Relaxed structures: GeSiO4

Films of GeSiO4 with (001) faces were cut to different thicknesses. Each has the bulk's composition, and bare surfaces. Indices refer to the conventional cell of the ordered crystal (P21). On the tetragonal axes of the simpler crystal in which Si and Ge aren't told apart, (001) is of the type {001}. The in-plane lattice was held at the bulk's, and all atoms relaxed.

The (001) surface of GeSiO4 (P21), 14.0 Å film, relaxed in PBEsol (GPAW):
24
Lattice="4.9766 0 0 0 5.0115 0 0 0 25.7902" pbc="T T F"
O 0.209 3.227 6.092
Ge 4.673 1.939 6.992
O 3.03 1.323 7.165
O 0.591 0.972 8.174
Si 2.198 0.896 8.512
O 2.499 4.372 8.975
O 2.564 1.866 9.78
Si 2.871 3.402 10.231
O 4.478 3.513 10.558
O 2.087 3.78 11.622
Ge 0.382 4.029 11.992
O 0.132 0.75 12.269
O 4.926 3.255 13.521
Ge 4.676 1.523 13.798
O 2.971 1.274 14.168
O 0.58 1.007 15.232
Si 2.187 0.897 15.559
O 2.495 4.372 16.01
O 2.559 1.866 16.815
Si 2.861 3.402 17.278
O 4.468 3.478 17.616
O 2.028 3.829 18.625
Ge 0.385 4.445 18.799
O 4.85 0.721 19.698
